Magnetic moments of LiTlMn4O10 (Pm)

The starting structure is that of LiV2O5 (Pm), with V replaced by Mn, and the Li on one of its sites replaced by Tl.

VASP relaxed the atoms and the lattice in PBE+U, with PBE PAW potentials (Li_sv, O, Mn_pv, Tl_d), a 520 eV cutoff, Gaussian smearing of 0.05 eV, U = 3.9 eV on Mn d and 5×6×2 k-points along the computed cell's own vectors. r2SCAN was run once at that geometry, with no U, from the same starting spins. The spins are collinear and spin–orbit coupling is left out, so no moment has an orbital part. An atom's moment is the part within a sphere round it, so the atoms' moments needn't add up to the cell's. In a test, such moments on V to Ni lay typically 0.2 to 0.4 μB from measured ordered moments. In a test, a search of spin orders like the one below ended with antiparallel spins for three in four known antiferromagnets, and with parallel ones for seven in eight ferromagnets.

Computing times, on virtual CPUs of a shared Intel Xeon server
Method | k-points | Work | Runs | Total CPU time
PBE+U (VASP) | 5×6×2 | 1 cell of 16 atoms, relaxed | 7 | 1.7 h
r2SCAN (VASP) | 5×6×2 | 1 cell of 16 atoms, fixed geometry | 1 | 33 min
A total includes any relaxation, mostly from another method's geometry, and further runs for band edges, spin states, other properties or references, whose cells and meshes can differ.

The atoms moved far, or the cell changed much in shape, as it relaxed. So its bonds may not be those of the starting structure. The PBE+U formation energy is against the pure elements, each relaxed by the same method but with no U on Mn. It includes the fitted corrections of Wang et al. (2021) that the Materials Project uses: −0.687 eV for each O and −1.668 eV for each Mn. In a test on known compounds, such values lay typically 0.05 eV per atom from measured enthalpies, and over 0.18 in one case of ten. It doesn't show whether the crystal is stable against other compounds.

The crystal is monoclinic (Pm). Its 16-atom cell in POSCAR format:
LiTlMn4O10
1.0
4.8951 0 -0.0638
0 3.6159 0
-0.1648 0 11.518
Li O Mn Tl
1 10 4 1
Direct
0.4526 0.5 0.2416
0.6245 0 0.1492
0.3867 0.5 0.6248
0.4224 0.5 0.8682
0.6345 0 0.3405
0.9208 0 0.9307
0.0522 0.5 0.4201
0.0456 0.5 0.0744
0.9453 0 0.5615
0.8918 0.5 0.7406
0.1264 0 0.2464
0.0277 0.5 0.5904
0.0174 0.5 0.9038
0.9571 0 0.1023
0.9714 0 0.3886
0.5235 0 0.7595

Spin moments in μB, in the same order of atoms:
PBE+U: 0.00 −0.38 −0.08 0.08 −0.37 −0.07 −0.08 −0.09 −0.08 −0.08 −0.11 3.16 3.80 3.02 3.00 0.05
r2SCAN: 0.00 −0.27 0.03 0.13 −0.27 −0.01 0.01 −0.01 0.00 −0.01 0.00 2.88 3.62 2.75 2.72 0.06

Net spin moment of the 16-atom cell: PBE+U gives 12.00 μB, r2SCAN gives 12.00 μB
Formation energy: PBE+U gives −1.535 eV/atom
Volume: PBE+U gives 12.74 Å³ per atom

In PBE+U the state given has antiparallel spins that don't cancel, and a gap at the computed k-points. Its spins started with sizes of 5 μB on Mn. The crystal was first relaxed from a start with parallel spins, and two other patterns of signs were then tried at that geometry. The first state is the one given. The nearest other had antiparallel spins that cancel, and lay 114 meV per atom of Mn above it. An order that wasn't tried may lie lower. The relaxation kept the symmetry of the atoms and their starting spins. Any distortions of under 0.02 Å were then averaged out.